Relaxed structures from a DFT study of interstitial Cl in SnO2 (P42/mnm)

They can include metastable forms and reference structures, such as a clean host or a free molecule. Learned potentials proposed many of the starting structures, and made any amorphous part.

A periodic cell (ClO48Sn24, charge -1), relaxed in r2SCAN:
73
Lattice="9.5187 0 0 0 9.5187 0 0 0 9.6027" pbc="T T T"
Sn 9.471 0.02 0.012
O 8.05 3.314 0.005
O 6.229 6.202 0.005
Sn 4.809 9.496 0.009
Cl 2.389 9.51 0.806
O 8.595 0.94 1.623
Sn 2.402 2.428 1.588
Sn 7.103 2.371 1.609
O 0.975 3.919 1.623
O 5.698 3.852 1.592
O 3.782 5.595 1.624
O 8.581 5.667 1.593
Sn 2.36 7.088 1.588
Sn 7.173 7.146 1.61
O 5.681 8.579 1.622
O 4.275 1.308 1.701
O 0.484 8.22 1.698
Sn 4.803 0.042 3.213
O 1.446 1.439 3.173
O 3.252 3.342 3.242
O 8.079 3.321 3.191
Sn 4.755 4.736 3.202
Sn 0.004 4.78 3.202
O 1.505 6.178 3.239
O 6.197 6.197 3.191
O 3.318 8.074 3.175
Sn 9.474 9.478 3.214
O 6.354 1.399 3.272
O 7.926 8.117 3.271
O 3.816 0.931 4.795
O 8.646 0.934 4.832
Sn 2.332 2.36 4.79
Sn 7.206 2.394 4.816
O 0.89 3.832 4.812
O 5.711 3.816 4.784
O 3.868 5.684 4.812
O 8.567 5.7 4.784
Sn 7.073 7.122 4.816
Sn 2.426 7.156 4.79
O 0.943 8.587 4.795
O 5.635 8.586 4.831
Sn 4.742 0.047 6.408
O 1.445 1.439 6.404
O 6.21 1.493 6.391
O 3.314 3.248 6.368
O 8.084 3.328 6.418
Sn 4.774 4.691 6.385
Sn 9.504 4.826 6.386
O 6.193 6.19 6.418
O 1.444 6.269 6.369
O 8.069 8.025 6.39
O 3.315 8.078 6.403
Sn 0.018 9.471 6.409
O 0.98 3.971 7.932
O 3.776 5.542 7.928
O 3.817 0.93 8.026
O 8.556 0.87 7.96
Sn 2.338 2.421 7.987
Sn 7.164 2.375 8.002
O 5.704 3.819 8.01
O 8.575 5.698 8.01
Sn 2.422 7.096 7.987
Sn 7.116 7.143 8.001
O 0.943 8.587 8.028
O 5.725 8.649 7.958
O 1.085 1.881 9.503
O 3.686 7.623 9.495
O 6.299 1.405 9.575
O 3.319 3.301 9.577
Sn 0.007 4.725 9.59
Sn 4.75 4.794 9.589
O 1.439 6.219 9.578
O 7.978 8.113 9.576

A periodic cell (ClO48Sn24, charge +1), relaxed in r2SCAN:
73
Lattice="9.5187 0 0 0 9.5187 0 0 0 9.6027" pbc="T T T"
O 8.553 0.919 1.59
O 3.936 0.993 1.585
Sn 7.138 2.4 1.589
Sn 2.293 2.569 1.589
O 5.718 3.837 1.587
O 0.943 4.014 1.589
O 3.825 5.494 1.59
O 8.567 5.685 1.588
Sn 2.489 6.938 1.589
Sn 7.142 7.124 1.589
O 0.738 8.477 1.588
O 5.729 8.615 1.589
Cl 2.332 9.48 1.586
Sn 9.409 0.072 3.241
O 6.228 1.457 3.196
O 1.235 1.691 3.212
O 3.335 3.26 3.195
O 8.084 3.289 3.197
Sn 4.798 4.727 3.215
Sn 9.489 4.789 3.212
O 6.198 6.229 3.195
O 1.438 6.254 3.192
O 3.545 7.817 3.218
O 8.035 8.073 3.201
Sn 4.861 9.45 3.239
O 3.765 0.853 4.728
O 0.993 8.665 4.724
Sn 2.353 2.386 4.789
Sn 7.144 2.389 4.806
O 5.714 3.84 4.798
O 0.971 3.922 4.803
O 3.79 5.594 4.803
O 8.572 5.684 4.795
Sn 2.41 7.133 4.789
Sn 7.134 7.131 4.806
O 8.534 0.89 4.86
O 5.747 8.635 4.859
Sn 4.715 0.048 6.388
O 1.436 1.465 6.39
O 6.139 1.524 6.39
O 3.351 3.212 6.39
O 8.088 3.307 6.389
Sn 4.751 4.731 6.389
Sn 0.009 4.789 6.389
O 6.191 6.215 6.389
O 1.412 6.306 6.391
O 8.141 7.997 6.389
O 3.325 8.054 6.39
Sn 0.049 9.47 6.388
O 8.535 0.89 7.917
O 5.748 8.635 7.918
Sn 2.354 2.386 7.991
Sn 7.144 2.39 7.973
O 5.713 3.84 7.982
O 0.971 3.922 7.975
O 3.792 5.596 7.975
O 8.572 5.683 7.985
Sn 2.41 7.134 7.992
Sn 7.135 7.131 7.973
O 3.766 0.852 8.051
O 0.994 8.666 8.055
Sn 9.408 0.074 9.539
Sn 4.864 9.449 9.54
O 6.232 1.454 9.582
O 1.232 1.694 9.569
O 3.333 3.264 9.584
O 8.085 3.289 9.583
Sn 4.797 4.729 9.564
Sn 9.49 4.789 9.567
O 6.198 6.23 9.584
O 1.44 6.252 9.588
O 3.551 7.814 9.562
O 8.032 8.075 9.578

A periodic cell (ClO48Sn24, charge +3), relaxed in r2SCAN:
73
Lattice="9.5187 0 0 0 9.5187 0 0 0 9.6027" pbc="T T T"
O 1.596 5.937 0.124
O 3.692 0.932 1.578
O 8.714 0.975 1.576
Cl 2.057 1.336 1.585
Sn 7.144 2.319 1.577
O 0.584 3.713 1.579
O 5.689 3.796 1.575
Sn 2.458 4.195 1.568
O 3.878 5.656 1.573
O 8.557 5.774 1.578
Sn 7.091 7.204 1.577
Sn 2.369 7.257 1.578
O 0.744 8.428 1.575
O 5.526 8.577 1.575
O 1.591 5.947 3.035
O 6.22 1.38 3.158
O 7.93 3.322 3.196
O 3.327 3.43 3.19
Sn 4.965 4.721 3.249
Sn 9.317 4.791 3.215
O 6.276 6.218 3.18
O 3.219 8.105 3.192
O 7.928 8.143 3.182
Sn 9.462 9.444 3.208
Sn 4.762 9.481 3.246
O 1.591 1.252 3.334
O 0.856 3.792 4.714
O 3.935 5.722 4.749
O 8.675 0.933 4.782
O 3.882 1.002 4.769
Sn 7.145 2.301 4.801
Sn 2.405 2.44 4.788
O 5.691 3.752 4.842
O 8.621 5.76 4.822
Sn 2.387 7.049 4.778
Sn 7.127 7.178 4.814
O 0.846 8.411 4.752
O 5.594 8.523 4.809
O 6.25 1.348 6.373
O 1.523 1.42 6.372
O 8.062 3.275 6.376
O 3.255 3.397 6.377
Sn 0.002 4.701 6.38
Sn 4.777 4.779 6.375
O 1.536 6.067 6.377
O 6.259 6.182 6.379
O 3.213 8.078 6.377
O 8.023 8.144 6.375
Sn 0.076 9.475 6.379
Sn 4.694 9.514 6.377
Sn 7.144 2.297 7.947
O 5.693 3.751 7.907
O 8.623 5.763 7.937
Sn 7.132 7.182 7.94
O 5.595 8.524 7.945
O 8.67 0.93 7.969
O 3.882 1 7.984
Sn 2.4 2.434 7.963
O 0.856 3.794 8.044
O 3.935 5.719 8.005
Sn 2.389 7.049 7.975
O 0.847 8.408 8.002
O 1.575 1.267 9.415
Sn 4.973 4.721 9.5
Sn 9.313 4.788 9.544
Sn 4.76 9.482 9.508
Sn 9.468 9.45 9.544
O 6.219 1.381 9.595
O 7.925 3.321 9.556
O 3.337 3.422 9.558
O 6.283 6.218 9.572
O 3.217 8.104 9.563
O 7.931 8.146 9.575

A periodic cell (ClO48Sn24, atomic moments summing to 0.9 μB), relaxed in r2SCAN:
73
Lattice="9.5187 0 0 0 9.5187 0 0 0 9.6027" pbc="T T T"
Cl 2.384 0.002 1.18
O 8.598 0.934 1.613
O 4.211 1.254 1.627
Sn 7.127 2.379 1.595
Sn 2.342 2.502 1.593
O 5.697 3.828 1.588
O 0.943 3.952 1.611
O 3.815 5.563 1.611
O 8.581 5.689 1.587
Sn 2.417 7.015 1.592
Sn 7.151 7.138 1.594
O 0.553 8.267 1.627
O 5.681 8.583 1.613
Sn 9.473 0 3.217
O 6.298 1.42 3.228
O 1.371 1.539 3.202
O 3.277 3.324 3.224
O 8.075 3.308 3.19
Sn 4.781 4.731 3.207
Sn 9.497 4.787 3.206
O 1.483 6.193 3.224
O 6.204 6.209 3.19
O 3.391 7.976 3.202
O 7.982 8.096 3.228
Sn 4.807 9.517 3.217
O 3.799 0.91 4.768
O 8.605 0.908 4.835
Sn 2.341 2.382 4.798
Sn 7.18 2.38 4.807
O 5.707 3.814 4.789
O 0.909 3.865 4.81
O 3.849 5.651 4.811
O 8.571 5.703 4.789
Sn 2.419 7.135 4.798
Sn 7.099 7.137 4.807
O 0.961 8.607 4.768
O 5.674 8.61 4.835
Sn 4.724 0.048 6.402
O 1.448 1.443 6.399
O 6.178 1.499 6.389
O 3.328 3.235 6.387
O 8.075 3.321 6.401
Sn 4.772 4.706 6.39
Sn 9.507 4.811 6.389
O 6.204 6.196 6.401
O 1.431 6.283 6.386
O 8.1 8.018 6.389
O 3.311 8.074 6.398
Sn 0.036 9.469 6.402
O 8.554 0.88 7.936
O 0.965 3.946 7.947
O 3.796 5.573 7.948
O 5.723 8.635 7.936
Sn 2.337 2.405 7.993
Sn 7.156 2.377 7.985
O 5.7 3.815 8.003
O 8.578 5.701 8.002
Sn 2.421 7.112 7.992
Sn 7.122 7.139 7.985
O 3.776 0.882 8.059
O 0.983 8.634 8.059
O 1.129 1.812 9.528
O 3.629 7.704 9.527
Sn 9.443 0.049 9.578
O 6.301 1.401 9.572
O 3.301 3.304 9.58
O 8.061 3.308 9.595
Sn 4.769 4.761 9.579
Sn 9.509 4.756 9.578
O 1.456 6.213 9.58
O 6.217 6.208 9.595
O 7.978 8.115 9.572
Sn 4.835 9.468 9.578

A periodic cell (ClO48Sn24, charge +2, atomic moments summing to 0.9 μB), relaxed in r2SCAN:
73
Lattice="9.5187 0 0 0 9.5187 0 0 0 9.6027" pbc="T T T"
O 3.416 7.946 0.03
Sn 2.332 2.63 1.547
O 8.57 0.908 1.595
O 3.934 1.023 1.596
Sn 7.143 2.396 1.594
O 5.721 3.836 1.594
O 0.937 4.014 1.593
O 3.827 5.498 1.584
O 8.561 5.682 1.582
Sn 2.436 6.88 1.63
Sn 7.136 7.122 1.583
O 0.808 8.484 1.578
O 5.71 8.614 1.582
Cl 2.366 9.507 1.586
O 1.349 1.566 3.146
Sn 9.383 0.033 3.242
O 6.233 1.441 3.194
O 3.331 3.273 3.19
O 8.088 3.268 3.196
Sn 4.807 4.734 3.221
Sn 9.459 4.784 3.212
O 1.41 6.232 3.23
O 6.194 6.237 3.192
O 3.503 7.826 3.211
O 8.031 8.052 3.197
Sn 4.866 9.435 3.247
O 3.781 0.851 4.732
O 0.979 8.656 4.725
O 8.561 0.916 4.843
Sn 2.389 2.383 4.79
Sn 7.129 2.385 4.807
O 5.707 3.842 4.805
O 0.944 3.851 4.772
O 3.792 5.606 4.803
O 8.566 5.667 4.803
Sn 2.405 7.136 4.803
Sn 7.132 7.117 4.813
O 5.736 8.614 4.862
Sn 4.718 0.034 6.396
O 1.455 1.456 6.375
O 6.148 1.504 6.395
O 3.347 3.242 6.392
O 8.085 3.299 6.382
Sn 0.011 4.761 6.383
Sn 4.747 4.758 6.396
O 6.193 6.22 6.397
O 1.414 6.276 6.386
O 8.13 8.015 6.385
O 3.305 8.061 6.405
Sn 0.043 9.483 6.383
O 8.542 0.906 7.915
O 5.717 8.602 7.939
Sn 2.356 2.383 7.976
Sn 7.146 2.401 7.965
O 0.969 3.911 7.976
O 5.715 3.853 7.974
O 3.817 5.666 8.008
O 8.574 5.678 7.976
Sn 2.371 7.134 7.989
Sn 7.149 7.134 7.973
O 0.977 8.665 8.049
O 3.78 0.862 8.053
Sn 9.408 0.086 9.531
O 3.354 3.284 9.548
Sn 4.892 9.488 9.539
O 6.245 1.468 9.583
O 1.26 1.69 9.568
O 8.086 3.279 9.586
Sn 4.823 4.732 9.567
Sn 9.474 4.781 9.559
O 1.432 6.242 9.591
O 6.191 6.249 9.585
O 8.042 8.08 9.585

A periodic cell (ClO96Sn48, charge -1), relaxed in r2SCAN:
145
Lattice="-9.5187 -9.5187 0 9.5187 -9.5187 0 0 -9.5187 9.6027" pbc="T T T"
O 6.216 -12.819 0.009
O -1.461 -10.964 0.005
Sn -4.718 -9.535 0.01
Sn -0.001 -9.515 0
Sn 4.762 -9.522 0
Sn 9.479 -9.503 0.012
O 6.222 -8.073 0.005
O -1.455 -6.219 0.009
Sn -4.745 -4.754 0
Sn -0.012 -4.765 0
Cl -7.133 -9.524 0.801
O -0.936 -18.104 1.62
Sn -2.385 -16.644 1.598
Sn 2.397 -16.616 1.587
O -3.838 -15.201 1.588
O 0.965 -15.129 1.63
O -5.723 -13.428 1.63
O -0.92 -13.355 1.589
O 3.825 -13.361 1.592
Sn -7.153 -11.94 1.586
Sn -2.374 -11.911 1.598
Sn 2.378 -11.9 1.597
Sn 7.165 -11.878 1.609
O -3.823 -10.451 1.62
O 0.926 -10.443 1.6
O 5.674 -10.448 1.6
O -0.912 -8.59 1.6
O 3.835 -8.595 1.6
Sn -2.405 -7.161 1.61
Sn 2.384 -7.138 1.598
O -3.815 -5.67 1.602
O 0.936 -5.677 1.593
O -0.943 -3.849 1.602
O -9.031 -10.823 1.699
O -5.247 -8.209 1.703
Sn -0.038 -19.08 3.207
O -3.307 -17.575 3.202
O 1.449 -17.597 3.179
O -6.211 -15.752 3.21
O -1.455 -15.722 3.197
O 3.25 -15.677 3.227
Sn -4.756 -14.297 3.205
Sn -0.001 -14.259 3.205
Sn 4.753 -14.282 3.194
O -8.011 -12.877 3.225
O -3.303 -12.834 3.197
O 1.454 -12.805 3.21
O 6.197 -12.829 3.192
O -6.206 -10.961 3.181
O -1.451 -10.98 3.201
O 3.311 -10.975 3.193
Sn -4.722 -9.476 3.207
Sn -0.001 -9.521 3.203
Sn 4.763 -9.517 3.203
O 1.45 -8.063 3.193
O -1.436 -6.21 3.192
Sn 0.007 -4.756 3.194
O -1.597 -20.431 3.266
O -3.161 -8.126 3.266
O 0.929 -19.967 4.798
O -0.916 -18.109 4.807
O 3.831 -18.108 4.799
Sn -2.369 -16.657 4.797
Sn 2.349 -16.674 4.789
O -3.826 -15.206 4.803
O 0.906 -15.205 4.806
O 5.702 -15.219 4.78
O -5.665 -13.352 4.806
O 3.851 -13.355 4.805
O -0.931 -13.349 4.803
O 8.577 -13.339 4.781
Sn -7.109 -11.883 4.789
Sn -2.388 -11.898 4.797
Sn 2.399 -11.897 4.8
Sn 7.083 -11.912 4.817
O -3.841 -10.447 4.806
O 0.939 -10.449 4.798
O 5.642 -10.445 4.824
O -0.882 -8.594 4.824
O 3.822 -8.589 4.798
Sn -2.323 -7.127 4.817
Sn 2.363 -7.141 4.8
O 0.911 -5.683 4.804
Sn -0.012 -23.741 6.383
O 1.455 -22.3 6.377
O -1.454 -20.509 6.395
O 3.31 -20.48 6.402
Sn 0.002 -19.056 6.4
Sn -4.774 -19.007 6.411
Sn 4.758 -19.02 6.4
O -3.306 -17.563 6.394
O 1.45 -17.595 6.403
O 6.216 -17.567 6.396
O 3.307 -15.777 6.375
O -6.21 -15.741 6.394
O -1.45 -15.726 6.397
O 8.081 -15.717 6.419
Sn -4.758 -14.287 6.403
Sn 0 -14.268 6.403
Sn 4.774 -14.336 6.383
O -3.308 -12.83 6.397
O 1.452 -12.815 6.394
O 6.199 -12.84 6.42
O -1.452 -10.993 6.394
O 3.312 -10.971 6.401
Sn 0.018 -9.549 6.412
O 1.451 -8.067 6.401
O 0.985 -24.581 7.936
O 3.772 -13.499 7.933
O -0.93 -22.854 8.008
O 3.842 -22.869 7.999
Sn -2.382 -21.41 8.006
Sn 2.383 -21.419 7.997
O 0.925 -19.968 8.007
O 5.667 -19.964 7.989
O -3.777 -19.907 7.973
O 8.54 -18.167 7.975
O -5.698 -18.107 8.02
O -0.906 -18.111 7.989
O 3.836 -18.108 8.007
Sn -2.36 -16.655 7.995
Sn 2.378 -16.656 7.997
Sn 7.144 -16.665 8.006
Sn -7.181 -16.621 7.993
O -3.822 -15.201 8.003
O 0.919 -15.205 7.998
O 5.692 -15.221 8.008
O -0.935 -13.354 8.003
Sn -2.398 -11.901 7.995
Sn 2.424 -11.936 7.993
O 0.943 -10.448 8.021
O 1.077 -26.671 9.501
O -5.827 -20.932 9.496
O -1.467 -25.234 9.598
Sn 0.021 -23.821 9.591
O -3.289 -22.361 9.598
O 1.451 -22.33 9.6
O 3.305 -20.492 9.6
O 7.991 -20.453 9.57
O -3.23 -17.622 9.57
O 1.456 -17.583 9.6
O -6.205 -15.722 9.579
O 3.31 -15.745 9.6
Sn 4.739 -14.252 9.59
O 1.447 -12.834 9.58

A periodic cell (ClO96Sn48, charge +1), relaxed in r2SCAN:
145
Lattice="-9.5187 -9.5187 0 9.5187 -9.5187 0 0 -9.5187 9.6027" pbc="T T T"
O 6.21 -12.823 0.005
O 3.312 -10.983 0.004
Sn -0.001 -9.519 0.003
Sn 4.761 -9.522 0.002
O 1.447 -8.058 0.004
O -6.21 -6.231 0.003
O -1.451 -6.219 0.005
Sn -4.751 -4.763 0.005
Sn -0.007 -4.759 0.005
O 1.459 -3.294 0.006
O -0.956 -18.116 1.601
Sn -2.385 -16.641 1.6
Sn 2.274 -16.477 1.6
O -3.798 -15.202 1.6
O 0.909 -15.054 1.6
O -5.66 -13.519 1.6
O -0.958 -13.36 1.6
O 3.81 -13.382 1.6
Sn -7.015 -12.096 1.601
Sn -2.374 -11.918 1.6
Sn 2.37 -11.9 1.6
Sn 7.133 -11.896 1.6
O -8.767 -10.556 1.6
O -3.8 -10.434 1.6
O 0.918 -10.444 1.6
O 5.691 -10.441 1.6
Cl -7.182 -9.556 1.598
O -0.934 -8.601 1.6
O 3.841 -8.598 1.6
O -5.582 -8.526 1.599
Sn -2.375 -7.144 1.6
Sn 2.39 -7.142 1.6
O -3.833 -5.696 1.6
O 0.949 -5.659 1.6
O -0.926 -3.825 1.6
O -1.475 -20.481 3.208
O -3.295 -17.583 3.206
O 1.241 -17.363 3.234
O -6.193 -15.762 3.208
O 3.309 -15.75 3.196
O -1.441 -15.741 3.214
Sn -4.726 -14.319 3.231
Sn 4.767 -14.281 3.194
Sn -0.028 -14.245 3.228
O -8.06 -12.812 3.195
O -3.316 -12.82 3.213
O 1.435 -12.8 3.207
O 6.211 -12.823 3.195
O -5.985 -11.208 3.239
O -1.463 -10.978 3.204
O 3.312 -10.984 3.196
Sn -0.001 -9.519 3.197
Sn 4.761 -9.522 3.198
O -3.298 -8.074 3.202
O 1.447 -8.057 3.196
O -1.451 -6.219 3.195
Sn -0.007 -4.759 3.195
Sn -0.106 -18.972 3.257
Sn -4.662 -9.586 3.254
O 0.976 -19.904 4.75
O -3.836 -19.956 4.803
O 3.781 -18.177 4.753
Sn 2.356 -16.654 4.806
Sn -2.39 -16.65 4.817
O -8.585 -15.191 4.788
O -3.816 -15.205 4.827
O 5.688 -15.209 4.785
O 0.953 -15.137 4.824
O -5.712 -13.426 4.824
O -0.941 -13.355 4.824
O 3.826 -13.369 4.788
O 8.591 -13.35 4.784
Sn -7.113 -11.906 4.807
Sn -2.369 -11.909 4.816
Sn 2.385 -11.903 4.799
Sn 7.124 -11.901 4.802
O 0.936 -10.443 4.794
O -0.925 -8.605 4.802
O 3.823 -8.598 4.795
Sn -2.368 -7.142 4.8
Sn 2.375 -7.139 4.799
O -0.984 -18.13 4.868
O -3.773 -10.426 4.864
Sn 0.004 -23.785 6.382
O 1.438 -22.307 6.387
O -1.421 -20.522 6.387
O 3.316 -20.5 6.406
Sn 0.02 -19.06 6.414
Sn -4.779 -19.021 6.388
Sn 4.74 -19.021 6.414
O -3.338 -17.557 6.416
O 1.442 -17.579 6.405
O 6.181 -17.557 6.387
O -6.196 -15.772 6.415
O 3.322 -15.772 6.387
O -1.445 -15.731 6.41
O 8.073 -15.732 6.392
Sn -4.764 -14.294 6.421
Sn 0.004 -14.266 6.421
Sn 4.755 -14.294 6.381
O -3.314 -12.828 6.407
O 1.437 -12.788 6.416
O 6.205 -12.829 6.396
O -1.421 -11.002 6.415
O 3.316 -10.982 6.397
Sn 0.021 -9.541 6.389
O 1.443 -8.061 6.397
O -3.773 -19.944 7.938
O 8.535 -18.13 7.935
O 0.953 -24.656 7.978
O -0.941 -22.874 7.979
O 3.826 -22.887 8.015
Sn -2.369 -21.428 7.987
Sn 2.384 -21.422 8.004
O 0.936 -19.962 8.009
O 5.682 -19.955 8
O -0.925 -18.124 8.002
O 3.824 -18.117 8.008
Sn -7.163 -16.655 7.996
Sn -2.367 -16.66 8.003
Sn 2.375 -16.657 8.003
Sn 7.129 -16.65 7.985
O -3.83 -15.208 8.017
O 0.933 -15.191 8.014
O 5.703 -15.205 7.976
O 3.807 -13.427 7.979
O -0.927 -13.349 8.018
Sn -2.394 -11.901 8
Sn 2.406 -11.907 7.997
O -5.738 -18.178 8.05
O 0.976 -10.385 8.054
Sn -4.661 -19.106 9.548
Sn 9.412 -18.971 9.546
O 1.24 -26.879 9.569
O -1.441 -25.261 9.589
Sn -0.028 -23.765 9.574
O -3.317 -22.338 9.59
O 1.435 -22.319 9.596
O -5.984 -20.728 9.564
O -1.463 -20.496 9.598
O 8.044 -20.48 9.595
O -3.298 -17.593 9.6
O 6.224 -17.583 9.596
O 3.326 -15.762 9.595
Sn 4.792 -14.319 9.571

A periodic cell (ClO96Sn48, charge +3), relaxed in r2SCAN:
145
Lattice="-9.5187 -9.5187 0 9.5187 -9.5187 0 0 -9.5187 9.6027" pbc="T T T"
O -3.326 -12.808 0
O -6.292 -10.916 0.01
O -1.542 -10.915 0.005
Sn 4.753 -9.524 0.002
O -3.373 -8.054 0.008
O 1.443 -8.098 0.009
O 6.233 -8.117 0.01
O 3.277 -6.215 0.012
Sn -0.025 -4.771 0.001
Sn 4.746 -4.773 0.013
O 1.572 -13.064 0.154
O -0.83 -18.06 1.601
Cl 2.052 -17.655 1.61
Sn -2.403 -16.688 1.601
O 0.587 -15.295 1.602
O -3.857 -15.228 1.601
Sn 2.456 -14.83 1.596
O 3.858 -13.368 1.601
O -5.678 -13.33 1.601
O -0.988 -13.256 1.601
Sn -7.173 -11.935 1.601
Sn 7.157 -11.878 1.6
Sn -2.473 -11.832 1.601
Sn 2.366 -11.733 1.602
O -8.714 -10.558 1.601
O 0.824 -10.479 1.6
O 5.626 -10.502 1.601
O -3.953 -10.364 1.6
O -0.945 -8.587 1.601
O 3.8 -8.634 1.601
O -5.859 -8.524 1.604
Sn -2.392 -7.156 1.601
Sn 2.355 -7.147 1.601
O -3.831 -5.67 1.601
O 0.876 -5.712 1.601
O -0.942 -3.834 1.601
O 1.57 -13.057 3.053
O -1.517 -20.471 3.213
Sn -0.048 -19.103 3.226
O -3.284 -17.636 3.192
O -6.242 -15.733 3.189
O -1.555 -15.716 3.21
O 3.326 -15.587 3.226
Sn -4.772 -14.292 3.188
Sn -0.21 -14.222 3.235
O -8.067 -12.852 3.208
O -3.326 -12.808 3.201
O 6.257 -12.8 3.207
O 3.268 -10.982 3.224
O -6.291 -10.916 3.191
O -1.543 -10.916 3.197
Sn -0.04 -9.508 3.208
Sn 4.754 -9.523 3.199
O -3.372 -8.054 3.193
O 1.444 -8.098 3.192
O -1.514 -6.21 3.212
Sn -0.025 -4.77 3.201
Sn 4.947 -14.278 3.293
Sn -4.786 -9.536 3.276
O 1.57 -17.728 3.367
O 0.864 -15.201 4.744
O -0.931 -22.863 4.808
Sn -2.377 -21.396 4.835
Sn 2.358 -21.436 4.804
O 0.865 -20.035 4.821
O -0.897 -18.098 4.799
O 3.85 -18.038 4.819
Sn -2.408 -16.69 4.808
Sn 2.393 -16.577 4.843
O -3.86 -15.222 4.786
O -5.679 -13.327 4.774
O -0.929 -13.278 4.841
O 3.895 -13.331 4.806
Sn 2.379 -11.953 4.806
Sn -2.421 -11.864 4.806
O -3.897 -10.455 4.838
O 0.882 -10.532 4.758
O 5.641 -10.469 4.797
O -0.919 -8.595 4.81
O 3.826 -8.579 4.779
Sn -2.38 -7.172 4.821
Sn 2.357 -7.143 4.78
O 0.887 -5.712 4.792
O 5.7 -15.236 4.882
Sn -0.014 -23.822 6.392
O 1.477 -22.406 6.42
O 3.251 -20.48 6.406
O -1.487 -20.447 6.417
Sn -4.806 -19.032 6.372
Sn 0.02 -19.049 6.411
Sn 4.712 -19.031 6.432
O -3.306 -17.622 6.396
O 1.469 -17.589 6.409
O 6.211 -17.62 6.407
O -6.249 -15.681 6.372
O -1.468 -15.746 6.384
O 3.272 -15.68 6.434
O 8.05 -15.745 6.42
Sn -4.765 -14.258 6.357
Sn -0.015 -14.303 6.412
Sn 4.755 -14.257 6.448
O 1.477 -12.889 6.384
O -3.303 -12.823 6.394
O 6.216 -12.823 6.412
O 3.252 -10.963 6.398
O -1.488 -10.929 6.386
Sn 0.019 -9.531 6.391
O 1.468 -8.071 6.393
O -3.817 -15.236 7.921
O -0.929 -22.796 7.963
O 3.895 -22.85 7.999
Sn 2.38 -21.472 7.998
Sn -2.42 -21.381 7.998
O 0.882 -20.051 8.046
O -3.896 -19.973 7.966
O 5.641 -19.987 8.007
O -0.917 -18.113 7.994
O 3.825 -18.098 8.025
O 8.617 -18.1 8.002
O -5.669 -18.039 7.983
Sn -2.38 -16.692 7.983
Sn 2.357 -16.661 8.024
Sn 7.109 -16.691 7.995
Sn -7.131 -16.583 7.962
O 0.886 -15.231 8.011
O 5.66 -15.222 8.018
O -0.931 -13.345 7.997
O 3.84 -13.327 8.031
Sn -2.375 -11.875 7.97
Sn 2.357 -11.918 8
O 0.864 -10.519 7.981
O 0.864 -24.718 8.06
O -7.953 -17.727 9.434
Sn -4.789 -19.054 9.528
Sn -4.569 -14.28 9.511
O -1.555 -25.237 9.593
O 3.33 -25.109 9.576
Sn -0.212 -23.742 9.569
O 3.267 -20.5 9.581
O 8.004 -20.468 9.592
Sn -0.04 -19.026 9.595
O -1.515 -15.729 9.591
O 1.452 -12.852 9.597
O -3.261 -12.799 9.596
Sn -0.044 -9.579 9.575
